Computed properties of Na3Sr2CaAsSb2 (Amm2)

Na3Sr2CaAsSb2 was built from Na3Ba3AsSb2 (P-62m) by replacing Ba by Sr, then replacing 33.3% of the Sr by Ca in an ordered pattern.

Method
HSE06: hybrid DFT (our DFT code), gave the structure
r2SCAN: meta-GGA DFT (our DFT code), relaxed for itself
r2SCAN+SOC: meta-GGA DFT (our DFT code), relaxed for itself

Computing times, on virtual CPUs of a shared AMD EPYC server
Method | k-points | One run
HSE06 (our DFT code) | 4×4×5 | 1.7 min on 4 CPUs
r2SCAN (our DFT code) | 4×4×5 | 82 s on 1 CPU
r2SCAN+SOC (our DFT code) | 4×4×5 | 1.9 min on 2 CPUs
DD-r2SCANH (VASP) | 2×2×3 | not given
One run is the wall time to compute the 9-atom cell from scratch, at fixed geometry with those k-points, plus any analysis of its bands, orbitals and charges, which differs between methods. One run of DD-r2SCANH (VASP) leaves out the run for its permittivity.

Structure
The crystal is orthorhombic (Amm2). Its primitive cell in extended XYZ format, in Å:
9
Lattice="8.1137 0 0 -4.0568 6.9194 0 0 0 4.7189" pbc="T T T"
Na 1.885 0 0
Na 3.092 5.306 0
Na 7.149 1.613 0
As 8.044 0 2.359
Sb 0.02 4.676 0
Sb 4.077 2.243 0
Ca 4.889 0 2.359
Sr 1.65 2.795 2.359
Sr -2.407 4.124 2.359

Properties
Property | HSE06 | r2SCAN | r2SCAN+SOC
Band gap (eV) | 1.70 | 1.61 | 1.52
Formation energy (eV/atom) | −0.942 | −1.018 | −1.017
Volume per atom (Å³) | 29.44 | 29.39 | 29.39
Harmonic-mean electron mass (m_e) | n/a | 0.260 | 0.262
Harmonic-mean hole mass (m_e) | n/a | 0.31 | 0.30

In HSE06 the gap is direct. Local-orbital PBEsol in the program SIESTA disagrees on the harmonic-mean electron mass, giving 0.123 m_e. PBEsol in our DFT code disagrees on the harmonic-mean electron mass, giving 0.130 m_e. SCAN+rVV10 in the program VASP has no result, as its relaxation didn't settle in 14 steps.

Stability
At 0 K, HSE06 finds no imaginary vibration at the zone centre, though the machine-learned potential PET-OMat-S finds it unstable, with imaginary vibration in a supercell of 72 atoms (down to 33i cm⁻¹).